Relaxed structures: Hf2ZrNb2N5

Biaxial strain was applied to Hf2ZrNb2N5 in the (001) plane. Positive strain is tensile. Indices refer to the conventional cell of the ordered crystal (Immm). The atoms and the rest of the lattice relaxed, so that the only stress is the imposed one.

Hf2ZrNb2N5 (Immm), +0.75% biaxial strain in the (001) plane, relaxed in PBEsol (VASP):
{"group": "Immm", "cell": {"a": 3.172, "b": 4.485, "c": 15.717}, "sites": [["Hf", "4i", 0, 0, 0.3017], ["N", "2b", 0, 0.5, 0.5], ["N", "4j", 0, 0.5, 0.1017], ["N", "4j", 0, 0.5, 0.2987], ["Nb", "4i", 0, 0, 0.1], ["Zr", "2c", 0, 0, 0.5]]}

Hf2ZrNb2N5 (Immm), +1.5% biaxial strain in the (001) plane, relaxed in PBEsol (VASP):
{"group": "Immm", "cell": {"a": 3.196, "b": 4.519, "c": 15.623}, "sites": [["Hf", "4i", 0, 0, 0.3014], ["N", "2b", 0, 0.5, 0.5], ["N", "4j", 0, 0.5, 0.1018], ["N", "4j", 0, 0.5, 0.299], ["Nb", "4i", 0, 0, 0.0994], ["Zr", "2c", 0, 0, 0.5]]}

Hf2ZrNb2N5 (Immm), +2.25% biaxial strain in the (001) plane, relaxed in PBEsol (VASP):
{"group": "Immm", "cell": {"a": 3.219, "b": 4.552, "c": 15.527}, "sites": [["Hf", "4i", 0, 0, 0.3012], ["N", "2b", 0, 0.5, 0.5], ["N", "4j", 0, 0.5, 0.102], ["N", "4j", 0, 0.5, 0.2994], ["Nb", "4i", 0, 0, 0.0985], ["Zr", "2c", 0, 0, 0.5]]}

Hf2ZrNb2N5 (Immm), +2.25% biaxial strain in the (001) plane, other dimensions held, relaxed in PBEsol (VASP):
{"group": "Immm", "cell": {"a": 3.219, "b": 4.552, "c": 15.813}, "sites": [["Hf", "4i", 0, 0, 0.3017], ["N", "2b", 0, 0.5, 0.5], ["N", "4j", 0, 0.5, 0.1019], ["N", "4j", 0, 0.5, 0.2987], ["Nb", "4i", 0, 0, 0.0996], ["Zr", "2c", 0, 0, 0.5]]}
